Relaxed structures: Y2Ni2O7

One point defect at a time was put into Y2Ni2O7: O vacancy (next to 4 Y); Y vacancy; O interstitial. The perfect cell has 44 atoms. Its lattice was held, and the atoms relaxed.

Y2Ni2O7 (Fd-3m), relaxed in r2SCAN:
{"group": "Fd-3m", "origin": 2, "cell": {"a": 9.808}, "sites": [["Ni", "16d", 0, 0, 0.5], ["O", "8a", 0.125, 0.125, 0.125], ["O", "48f", 0.0783, 0.375, 0.875], ["Y", "16c", 0, 0, 0]]}

Y2Ni2O7 (Fd-3m), relaxed in r2SCAN+rVV10:
{"group": "Fd-3m", "origin": 2, "cell": {"a": 9.782}, "sites": [["Ni", "16d", 0, 0, 0.5], ["O", "8a", 0.125, 0.125, 0.125], ["O", "48f", 0.0782, 0.375, 0.875], ["Y", "16c", 0, 0, 0]]}

A neutral O vacancy (next to 4 Y) in Y2Ni2O7 (Fd-3m), 44-atom cell, spin-polarized, relaxed in r2SCAN:
{"group": "P-4m2", "cell": {"a": 6.935, "c": 9.808}, "sites": [["Ni", "4j", 0, 0.2498, 0.3742], ["Ni", "4k", 0.2474, 0.5, 0.1253], ["O", "1c", 0.5, 0.5, 0.5], ["O", "2e", 0, 0, 0.2898], ["O", "2f", 0.5, 0.5, 0.2029], ["O", "2g", 0, 0.5, 0.0457], ["O", "2g", 0, 0.5, 0.4547], ["O", "2g", 0, 0.5, 0.7552], ["O", "4h", 0.2891, 0.2891, 0], ["O", "4i", 0.2035, 0.2035, 0.5], ["O", "8l", 0.2037, 0.2941, 0.2495], ["Y", "4j", 0, 0.2531, 0.8735], ["Y", "4k", 0.2512, 0.5, 0.6248]]}

A neutral O vacancy (next to 4 Y) in Y2Ni2O7 (Fd-3m), 44-atom cell, spin-polarized, relaxed in PBEsol (doubtful):
{"group": "P-4m2", "cell": {"a": 6.911, "c": 9.774}, "sites": [["Ni", "4j", 0, 0.2502, 0.3739], ["Ni", "4k", 0.2476, 0.5, 0.1253], ["O", "1c", 0.5, 0.5, 0.5], ["O", "2e", 0, 0, 0.287], ["O", "2f", 0.5, 0.5, 0.2044], ["O", "2g", 0, 0.5, 0.0445], ["O", "2g", 0, 0.5, 0.4564], ["O", "2g", 0, 0.5, 0.7549], ["O", "4h", 0.2878, 0.2878, 0], ["O", "4i", 0.2046, 0.2046, 0.5], ["O", "8l", 0.2049, 0.2933, 0.2489], ["Y", "4j", 0, 0.2542, 0.8733], ["Y", "4k", 0.2512, 0.5, 0.6243]]}

A neutral O vacancy (next to 4 Y) in Y2Ni2O7 (Fd-3m), 44-atom cell, spin-polarized, relaxed in r2SCAN+rVV10:
{"group": "P-4m2", "cell": {"a": 6.917, "c": 9.782}, "sites": [["Ni", "4j", 0, 0.2497, 0.3743], ["Ni", "4k", 0.2476, 0.5, 0.1253], ["O", "1c", 0.5, 0.5, 0.5], ["O", "2e", 0, 0, 0.2901], ["O", "2f", 0.5, 0.5, 0.2029], ["O", "2g", 0, 0.5, 0.0459], ["O", "2g", 0, 0.5, 0.4546], ["O", "2g", 0, 0.5, 0.7555], ["O", "4h", 0.2896, 0.2896, 0], ["O", "4i", 0.2035, 0.2035, 0.5], ["O", "8l", 0.2036, 0.2942, 0.2494], ["Y", "4j", 0, 0.2525, 0.874], ["Y", "4k", 0.251, 0.5, 0.6249]]}

A neutral Y vacancy in Y2Ni2O7 (Fd-3m), 44-atom cell, spin-polarized, relaxed in r2SCAN:
{"group": "P2/m", "cell": {"a": 6.935, "b": 6.935, "c": 9.808, "beta": 90.0}, "sites": [["Ni", "1b", 0, 0.5, 0], ["Ni", "1c", 0, 0, 0.5], ["Ni", "1e", 0.5, 0.5, 0], ["Ni", "1g", 0.5, 0, 0.5], ["Ni", "4o", 0.2428, 0.2508, 0.2533], ["O", "2m", 0.2297, 0, 0.1848], ["O", "2m", 0.2515, 0, 0.5798], ["O", "2m", 0.2638, 0, 0.8861], ["O", "2n", 0.2417, 0.5, 0.3319], ["O", "2n", 0.2506, 0.5, 0.9244], ["O", "2n", 0.2507, 0.5, 0.6288], ["O", "4o", 0.0422, 0.2979, 0.1265], ["O", "4o", 0.0427, 0.2016, 0.3755], ["O", "4o", 0.4443, 0.3258, 0.138], ["O", "4o", 0.4478, 0.2033, 0.3769], ["Y", "1a", 0, 0, 0], ["Y", "1f", 0, 0.5, 0.5], ["Y", "1h", 0.5, 0.5, 0.5], ["Y", "4o", 0.2606, 0.2444, 0.7587]]}

A neutral Y vacancy in Y2Ni2O7 (Fd-3m), 44-atom cell, spin-polarized, relaxed in PBEsol:
{"group": "P2/m", "cell": {"a": 6.911, "b": 6.911, "c": 9.774, "beta": 90.0}, "sites": [["Ni", "1b", 0, 0.5, 0], ["Ni", "1c", 0, 0, 0.5], ["Ni", "1e", 0.5, 0.5, 0], ["Ni", "1g", 0.5, 0, 0.5], ["Ni", "4o", 0.2455, 0.249, 0.2503], ["O", "2m", 0.225, 0, 0.1839], ["O", "2m", 0.2509, 0, 0.5811], ["O", "2m", 0.2619, 0, 0.8858], ["O", "2n", 0.246, 0.5, 0.3289], ["O", "2n", 0.2499, 0.5, 0.9227], ["O", "2n", 0.2507, 0.5, 0.6287], ["O", "4o", 0.041, 0.2973, 0.1259], ["O", "4o", 0.0435, 0.2038, 0.3759], ["O", "4o", 0.4461, 0.3135, 0.1319], ["O", "4o", 0.4502, 0.2041, 0.3763], ["Y", "1a", 0, 0, 0], ["Y", "1f", 0, 0.5, 0.5], ["Y", "1h", 0.5, 0.5, 0.5], ["Y", "4o", 0.2625, 0.2447, 0.7595]]}

A neutral Y vacancy in Y2Ni2O7 (Fd-3m), 44-atom cell, spin-polarized, relaxed in r2SCAN+rVV10:
{"group": "P2/m", "cell": {"a": 6.917, "b": 6.917, "c": 9.782, "beta": 90.0}, "sites": [["Ni", "1b", 0, 0.5, 0], ["Ni", "1c", 0, 0, 0.5], ["Ni", "1e", 0.5, 0.5, 0], ["Ni", "1g", 0.5, 0, 0.5], ["Ni", "4o", 0.243, 0.2506, 0.253], ["O", "2m", 0.2299, 0, 0.1843], ["O", "2m", 0.2514, 0, 0.5799], ["O", "2m", 0.2664, 0, 0.8878], ["O", "2n", 0.242, 0.5, 0.3317], ["O", "2n", 0.2506, 0.5, 0.9243], ["O", "2n", 0.2507, 0.5, 0.6292], ["O", "4o", 0.0421, 0.2978, 0.1265], ["O", "4o", 0.0426, 0.2016, 0.3754], ["O", "4o", 0.4441, 0.3246, 0.1374], ["O", "4o", 0.4477, 0.2032, 0.3769], ["Y", "1a", 0, 0, 0], ["Y", "1f", 0, 0.5, 0.5], ["Y", "1h", 0.5, 0.5, 0.5], ["Y", "4o", 0.2608, 0.2442, 0.7589]]}

A neutral O interstitial in Y2Ni2O7 (Fd-3m), 44-atom cell, relaxed in r2SCAN:
45
Lattice="-4.9038 -4.9038 0 -4.9038 4.9038 0 0 0 -9.8076" pbc="T T T"
O -7.897 -0.014 -9.806
O -4.924 -0.012 -9.795
O -2.496 -2.49 -9.35
Y -6.167 -1.386 -8.757
Ni -3.883 -3.645 -8.685
Ni -1.283 -1.216 -8.61
Y -3.72 1.231 -8.562
O -0.3 0.191 -7.982
O -7.356 -2.439 -7.356
O -4.526 -2.347 -7.425
O -2.452 -0.469 -7.356
O -6.686 0.433 -7.415
O -8.025 0.433 -7.297
O -5.282 2.557 -7.287
O -4.604 0.191 -6.73
Y -6.088 -3.673 -6.15
Ni -3.621 -1.216 -6.101
Ni -5.925 1.259 -6.026
Y -3.641 3.518 -5.955
O -7.311 2.414 -5.362
O -4.863 -1.99 -4.902
O -9.788 -0.012 -4.916
O -6.815 -0.014 -4.905
O -2.859 -0.026 -4.864
O -4.882 2.039 -4.745
O -7.301 -2.496 -4.401
Ni -6.102 -1.236 -3.673
Y -1.222 -1.211 -3.654
Y -8.531 1.224 -3.723
Ni -3.658 1.211 -3.622
O -4.904 -0.005 -2.888
O -5.36 -2.486 -2.5
O -7.356 -0.476 -2.452
O -2.452 0.423 -2.452
O -7.356 2.446 -2.452
O -4.448 2.418 -2.404
O -4.904 4.899 -2.016
Ni -1.246 1.211 -1.282
Y -3.681 -1.211 -1.249
Y -6.181 1.224 -1.181
Ni -3.706 3.667 -1.231
O -2.507 2.408 -0.503
O -4.926 -2.865 -0.159
O -2.045 -0.026 -0.039
O -4.944 2.914 -0.002

A neutral O interstitial in Y2Ni2O7 (Fd-3m), 44-atom cell, relaxed in PBEsol:
45
Lattice="-4.8871 -4.8871 0 -4.8871 4.8871 0 0 0 -9.7743" pbc="T T T"
O -4.907 -0.013 -9.761
O -2.488 -2.48 -9.333
Ni -3.871 -3.631 -8.662
Y -6.143 -1.389 -8.733
Ni -1.277 -1.215 -8.584
Y -3.706 1.228 -8.535
O -0.31 0.201 -7.951
O -4.517 -2.335 -7.394
O -6.663 0.418 -7.384
O -7.331 -2.428 -7.331
O -2.444 -0.457 -7.331
O -7.998 0.418 -7.277
O -5.257 2.552 -7.268
O -4.577 0.201 -6.71
Y -6.068 -3.659 -6.127
Ni -3.61 -1.215 -6.078
Ni -5.903 1.257 -6
Y -3.631 3.498 -5.928
O -7.287 2.407 -5.328
O -4.847 -1.995 -4.886
O -9.754 -0.013 -4.901
O -6.803 -0.013 -4.888
O -2.84 -0.022 -4.847
O -4.87 2.045 -4.719
O -7.273 -2.492 -4.393
Ni -6.082 -1.232 -3.659
Y -8.501 1.219 -3.709
Y -1.219 -1.204 -3.639
Ni -3.645 1.206 -3.608
O -4.891 -0.004 -2.867
O -5.328 -2.478 -2.496
O -7.331 -0.463 -2.444
O -2.444 0.408 -2.444
O -7.331 2.438 -2.444
O -4.446 2.409 -2.391
O -4.883 4.883 -2.02
Ni -1.242 1.206 -1.28
Y -3.668 -1.204 -1.248
Y -6.16 1.219 -1.178
Ni -3.693 3.655 -1.228
O -2.501 2.395 -0.494
O -4.904 -2.843 -0.168
O -7.858 -0.013 0.001
O -2.047 -0.022 -0.04
O -4.927 2.892 -0.001

A neutral O interstitial in Y2Ni2O7 (Fd-3m), 44-atom cell, relaxed in r2SCAN+rVV10:
45
Lattice="-4.891 -4.891 0 -4.891 4.891 0 0 0 -9.782" pbc="T T T"
O -7.876 -0.016 -9.778
O -4.909 -0.012 -9.77
O -2.49 -2.484 -9.324
Ni -3.873 -3.635 -8.661
Y -6.149 -1.38 -8.732
Ni -1.279 -1.215 -8.587
Y -3.707 1.229 -8.542
O -0.3 0.191 -7.959
O -4.513 -2.339 -7.404
O -6.667 0.435 -7.4
O -7.337 -2.431 -7.337
O -2.446 -0.468 -7.337
O -8.006 0.435 -7.273
O -5.269 2.552 -7.269
O -4.591 0.191 -6.714
Y -6.075 -3.662 -6.131
Ni -3.612 -1.215 -6.086
Ni -5.909 1.256 -6.012
Y -3.633 3.511 -5.941
O -7.292 2.407 -5.349
O -4.851 -1.984 -4.889
O -9.764 -0.012 -4.903
O -6.797 -0.016 -4.896
O -2.853 -0.026 -4.851
O -4.871 2.033 -4.731
O -7.282 -2.491 -4.388
Ni -6.086 -1.234 -3.664
Y -8.508 1.219 -3.714
Y -1.219 -1.208 -3.644
Ni -3.649 1.207 -3.613
O -4.893 -0.005 -2.882
O -5.346 -2.48 -2.494
O -7.337 -0.476 -2.446
O -2.446 0.422 -2.446
O -7.337 2.439 -2.446
O -4.436 2.411 -2.397
O -4.889 4.886 -2.009
Ni -1.242 1.207 -1.278
Y -3.672 -1.208 -1.247
Y -6.165 1.219 -1.177
Ni -3.696 3.657 -1.227
O -2.5 2.401 -0.503
O -4.911 -2.858 -0.16
O -2.038 -0.026 -0.04
O -4.931 2.907 -0.002
